Relaxed structures from a DFT study of Hf on In's site in ZnInGaO4 (R3m); ordered model

They can include metastable forms, forms that only their symmetry keeps from distorting, and reference structures, such as a clean host or a free molecule. Many lattices were held, and may come from another functional.

A supercell with the defect (9 Ga, 1 Hf, 8 In, 36 O and 9 Zn atoms, charge +1), relaxed in r2SCAN:
63
Lattice="-4.9757 -8.6182 0 -9.9514 0 0 3.3171 -3.8303 -8.603" pbc="T T T"
O -8.29 -10.531 -8.051
O -1.664 -10.53 -8.071
O 0 -7.66 -8.058
O -4.976 -4.793 -8.071
O -1.659 -4.787 -8.059
O 1.662 -4.785 -8.057
O -4.972 -10.527 -8.048
O -6.627 -7.659 -8.048
O -3.322 -7.662 -8.041
Ga -11.61 -10.533 -6.107
Ga -8.297 -10.537 -6.077
Ga -4.972 -10.536 -6.074
O -9.959 -9.581 -6.08
O -6.636 -9.578 -6.059
O -3.31 -9.583 -6.067
Ga -9.954 -7.661 -6.085
Ga -6.634 -7.658 -6.074
Ga -3.316 -7.661 -6.078
O -8.294 -6.7 -6.077
O -4.977 -6.695 -6.067
O -1.659 -6.705 -6.097
Ga -8.294 -4.789 -6.101
Ga -4.974 -4.79 -6.107
Ga -1.66 -4.792 -6.085
O -6.632 -3.83 -6.077
O -3.325 -3.836 -6.081
O 0.003 -3.835 -6.077
O -9.954 -7.661 -4.125
O -3.314 -7.66 -4.123
O -6.636 -7.641 -4.101
O -8.231 -4.752 -4.116
O -1.66 -4.791 -4.125
O -5.036 -4.748 -4.116
O -6.63 -1.989 -4.116
O -3.336 -1.927 -4.102
O 0.016 -1.928 -4.101
In -13.271 -9.566 -3.056
In -11.609 -6.703 -3.058
In -8.302 -6.713 -3.053
In -4.967 -6.711 -3.056
In -9.964 -3.834 -3.053
Hf -6.631 -3.829 -3.091
In -9.945 -9.565 -3.05
In -6.634 -9.576 -3.049
In -3.303 -3.832 -3.05
O -11.608 -8.635 -2.004
O -8.29 -8.616 -1.984
O -4.972 -8.617 -1.994
O -9.935 -5.737 -2
O -3.329 -5.737 -2.004
O -6.636 -5.633 -2.012
O -8.197 -2.932 -2.012
O -5.068 -2.928 -2.007
O -1.655 -2.872 -1.983
Zn -11.606 -8.614 -0.022
Zn -8.292 -8.613 -0.008
Zn -4.976 -8.617 -0.024
Zn -9.948 -5.743 -0.014
Zn -6.639 -5.737 -0.015
Zn -3.313 -5.742 -0.022
Zn -8.289 -2.879 -0.015
Zn -4.98 -2.874 -0.003
Zn -1.655 -2.873 -0.008

A supercell with the defect (25 Ga, 1 Hf, 24 In, 100 O and 25 Zn atoms, charge +1), relaxed in r2SCAN:
175
Lattice="-8.2929 -4.7879 8.603 0 9.5758 8.603 -8.2929 4.7879 -8.603" pbc="T T T"
Ga -9.95 3.831 -6.098
Ga -6.635 3.831 -6.098
O -8.293 4.788 -6.053
Ga -8.293 6.702 -6.098
O -9.89 3.866 -4.105
O -6.697 3.866 -4.105
O -8.293 6.631 -4.105
In -13.274 1.912 -3.056
In -3.312 1.912 -3.056
Hf -8.293 4.788 -3.081
In -8.293 10.539 -3.056
In -9.962 1.902 -3.044
In -6.624 1.902 -3.044
In -11.627 4.786 -3.044
In -4.959 4.786 -3.044
In -9.958 7.676 -3.044
In -6.628 7.676 -3.044
O -11.594 2.882 -1.995
O -4.991 2.882 -1.995
O -8.293 2.985 -2.002
O -9.854 5.689 -2.002
O -6.731 5.689 -2.002
O -8.293 8.6 -1.995
Zn -11.615 2.87 -0.009
Zn -8.293 2.878 0.004
Zn -4.971 2.87 -0.009
Zn -9.947 5.743 0.004
Zn -6.638 5.743 0.004
Zn -8.293 8.624 -0.009
O -9.951 1.922 0.549
O -6.635 1.922 0.549
O -11.604 4.785 0.549
O -4.982 4.785 0.549
O -9.946 7.657 0.549
O -6.64 7.657 0.549
O -13.274 1.912 0.561
O -3.312 1.912 0.56
O -8.293 4.788 0.565
O -8.293 10.54 0.561
Ga -11.612 -0.958 2.526
Ga -8.293 -0.957 2.525
Ga -4.974 -0.958 2.526
O -13.28 -0.005 2.538
O -9.955 0.002 2.506
O -6.631 0.002 2.506
O -3.306 -0.005 2.538
Ga -13.276 1.911 2.533
Ga -9.954 1.916 2.53
Ga -6.632 1.916 2.53
Ga -3.31 1.911 2.533
O -14.937 2.865 2.538
O -11.62 2.867 2.519
O -8.293 2.87 2.513
O -4.965 2.867 2.519
O -1.649 2.865 2.538
Ga -14.928 4.787 2.526
Ga -11.611 4.786 2.53
Ga -8.293 4.788 2.538
Ga -4.975 4.786 2.53
Ga -1.657 4.787 2.526
O -13.269 5.741 2.506
O -9.954 5.747 2.513
O -6.632 5.747 2.513
O -3.317 5.741 2.506
Ga -13.268 7.66 2.525
Ga -9.95 7.663 2.53
Ga -6.636 7.663 2.53
Ga -3.318 7.66 2.525
O -11.606 8.62 2.506
O -8.293 8.63 2.519
O -4.979 8.62 2.506
Ga -11.61 10.535 2.526
Ga -8.293 10.542 2.533
Ga -4.976 10.535 2.526
O -9.95 11.503 2.538
O -6.636 11.503 2.538
O -11.612 -0.958 4.482
O -8.293 -0.953 4.479
O -4.973 -0.958 4.482
O -13.289 1.903 4.505
O -9.956 1.914 4.486
O -6.63 1.914 4.486
O -3.297 1.903 4.505
O -14.928 4.786 4.482
O -11.613 4.784 4.486
O -8.293 4.788 4.486
O -4.973 4.784 4.486
O -1.657 4.786 4.482
O -13.265 7.658 4.479
O -9.95 7.665 4.486
O -6.636 7.665 4.486
O -3.321 7.658 4.479
O -11.609 10.535 4.482
O -4.977 10.535 4.482
O -8.293 10.557 4.505
In -8.293 -2.872 5.541
In -14.926 8.618 5.541
In -1.659 8.618 5.541
In -9.949 0.001 5.557
In -6.637 0.001 5.557
In -11.606 2.875 5.564
In -8.293 2.873 5.561
In -4.979 2.875 5.564
In -13.266 5.747 5.557
In -9.951 5.745 5.561
In -6.634 5.745 5.561
In -3.32 5.747 5.557
In -11.61 8.615 5.557
In -8.293 8.614 5.564
In -4.975 8.615 5.557
O -9.953 -1.917 6.612
O -6.632 -1.917 6.612
O -11.618 0.956 6.625
O -8.293 0.956 6.622
O -4.968 0.956 6.625
O -13.274 3.824 6.625
O -9.952 3.83 6.622
O -6.634 3.83 6.622
O -3.312 3.824 6.625
O -14.93 6.702 6.612
O -11.612 6.704 6.622
O -8.293 6.703 6.622
O -4.974 6.704 6.622
O -1.656 6.702 6.612
O -13.269 9.578 6.612
O -9.949 9.584 6.625
O -6.637 9.584 6.625
O -3.317 9.578 6.612
Zn -9.952 -1.918 8.58
Zn -6.634 -1.918 8.58
Zn -11.606 0.956 8.603
Zn -8.293 0.954 8.595
Zn -4.979 0.956 8.603
Zn -13.268 3.834 8.603
Zn -9.951 3.831 8.595
Zn -6.635 3.831 8.595
Zn -3.318 3.834 8.603
Zn -14.93 6.704 8.58
Zn -11.613 6.705 8.595
Zn -8.293 6.702 8.595
Zn -4.973 6.705 8.595
Zn -1.656 6.704 8.58
Zn -13.271 9.577 8.58
Zn -9.954 9.573 8.603
Zn -6.632 9.573 8.603
Zn -3.315 9.577 8.58
O -8.293 -2.882 9.152
O -9.951 -0.012 9.161
O -6.635 -0.012 9.161
O -11.612 2.872 9.158
O -8.293 2.869 9.157
O -4.974 2.872 9.158
O -9.955 5.748 9.157
O -6.631 5.747 9.157
O -13.279 5.752 9.161
O -3.307 5.752 9.161
O -14.935 8.623 9.152
O -11.621 8.624 9.161
O -8.293 8.62 9.158
O -4.965 8.624 9.16
O -1.651 8.623 9.152
O -8.293 0.955 11.114
Ga -8.293 2.873 11.125
O -9.953 3.83 11.113
O -6.633 3.83 11.113
Ga -9.951 5.745 11.125
Ga -6.634 5.745 11.125
O -11.612 6.705 11.114
O -8.293 6.704 11.113
O -4.973 6.705 11.115
O -8.293 2.871 13.078
O -9.953 5.746 13.078
O -6.633 5.746 13.078
O -8.293 4.788 15.204
Zn -8.293 4.788 17.163

A supercell with the defect (9 Ga, 1 Hf, 8 In, 36 O and 9 Zn atoms, charge +1), relaxed in HSE06:
63
Lattice="-4.9688 -8.6062 0 -9.9376 0 0 3.3125 -3.825 -8.6122" pbc="T T T"
O -1.661 -10.516 -8.067
O -0.001 -7.65 -8.054
O -4.97 -4.785 -8.067
O -1.657 -4.781 -8.054
O 1.66 -4.778 -8.054
O -8.279 -10.516 -8.048
O -4.966 -10.513 -8.043
O -3.317 -7.651 -8.036
O -6.619 -7.649 -8.043
Ga -11.595 -10.518 -6.107
Ga -8.286 -10.522 -6.076
Ga -4.966 -10.522 -6.072
O -9.947 -9.568 -6.075
O -6.627 -9.564 -6.054
O -3.306 -9.57 -6.065
Ga -9.941 -7.651 -6.084
Ga -3.312 -7.65 -6.075
Ga -6.626 -7.647 -6.072
O -8.284 -6.69 -6.073
O -4.972 -6.685 -6.064
O -1.657 -6.695 -6.091
Ga -8.283 -4.783 -6.103
Ga -4.968 -4.783 -6.107
Ga -1.658 -4.785 -6.084
O -6.624 -3.825 -6.07
O -3.321 -3.831 -6.076
O 0.003 -3.83 -6.073
O -9.94 -7.651 -4.123
O -6.628 -7.63 -4.098
O -3.311 -7.65 -4.121
O -1.658 -4.784 -4.123
O -8.222 -4.747 -4.112
O -5.028 -4.743 -4.111
O -6.622 -1.984 -4.112
O -3.331 -1.924 -4.099
O 0.016 -1.925 -4.098
In -13.253 -9.552 -3.061
In -9.931 -9.55 -3.055
In -6.625 -9.563 -3.054
In -11.593 -6.694 -3.064
In -8.291 -6.704 -3.057
In -4.961 -6.702 -3.06
In -9.951 -3.829 -3.058
Hf -6.623 -3.824 -3.094
In -3.298 -3.827 -3.055
O -11.592 -8.621 -2.015
O -8.279 -8.604 -1.994
O -4.965 -8.604 -2.004
O -9.922 -5.729 -2.01
O -3.324 -5.729 -2.015
O -6.627 -5.629 -2.018
O -8.189 -2.925 -2.019
O -5.059 -2.922 -2.015
O -1.653 -2.868 -1.994
Zn -11.59 -8.602 -0.023
Zn -8.281 -8.601 -0.01
Zn -4.969 -8.605 -0.027
Zn -9.935 -5.735 -0.015
Zn -6.63 -5.729 -0.012
Zn -3.308 -5.735 -0.023
Zn -8.278 -2.875 -0.012
Zn -4.974 -2.871 -0.002
Zn -1.653 -2.869 -0.01

A supercell with the defect (9 Ga, 1 Hf, 8 In, 36 O and 9 Zn atoms, charge +1), relaxed in PBEsol:
63
Lattice="-4.9748 -8.6167 0 -9.9497 0 0 3.3166 -3.8296 -8.5971" pbc="T T T"
Zn -8.288 -6.699 -8.586
Zn 0.002 -3.826 -8.586
O -1.672 -10.547 -8.055
O -0.011 -7.652 -8.055
O -4.996 -4.789 -8.055
O -1.659 -4.799 -8.056
O -8.287 -10.527 -8.038
O -4.963 -10.519 -8.047
O -6.618 -7.653 -8.046
O -3.319 -7.659 -8.032
O 1.683 -4.771 -8.031
Ga -11.612 -10.519 -6.102
Ga -8.295 -10.535 -6.065
Ga -4.97 -10.532 -6.069
O -9.958 -9.577 -6.09
O -6.633 -9.575 -6.05
O -3.313 -9.578 -6.06
Ga -9.957 -7.659 -6.073
Ga -6.631 -7.656 -6.069
Ga -3.316 -7.66 -6.068
O -8.295 -6.705 -6.087
O -4.976 -6.699 -6.059
O -1.66 -6.704 -6.071
Ga -8.304 -4.795 -6.089
Ga -4.965 -4.798 -6.102
Ga -1.661 -4.795 -6.074
O -3.322 -3.837 -6.09
O -0.004 -3.833 -6.088
O -6.631 -3.83 -5.917
O -9.946 -7.666 -4.109
O -3.317 -7.66 -4.11
O -6.641 -7.635 -4.093
O -8.275 -4.777 -4.109
O -4.991 -4.768 -4.11
O -1.661 -4.782 -4.109
O -6.625 -1.939 -4.11
O -3.34 -1.929 -4.094
O 0.017 -1.934 -4.094
Hf -6.631 -3.829 -3.221
In -6.635 -9.576 -3.059
In -11.608 -6.702 -3.053
In -13.268 -9.565 -3.041
In -9.942 -9.562 -3.018
In -8.301 -6.715 -3.022
In -4.967 -6.708 -3.041
In -9.966 -3.831 -3.022
In -3.301 -3.83 -3.017
O -11.611 -8.627 -1.984
O -8.279 -8.622 -1.964
O -4.977 -8.618 -1.996
O -9.94 -5.739 -1.984
O -3.326 -5.742 -1.984
O -6.633 -5.606 -2.032
O -8.172 -2.942 -2.033
O -5.091 -2.941 -2.031
O -1.656 -2.859 -1.964
Zn -11.604 -8.612 -0.005
Zn -4.975 -8.616 -0.044
Zn -9.947 -5.741 -0.004
Zn -6.637 -5.724 -0.04
Zn -3.312 -5.742 -0.005
Zn -8.277 -2.883 -0.04
Zn -4.99 -2.88 -0.035
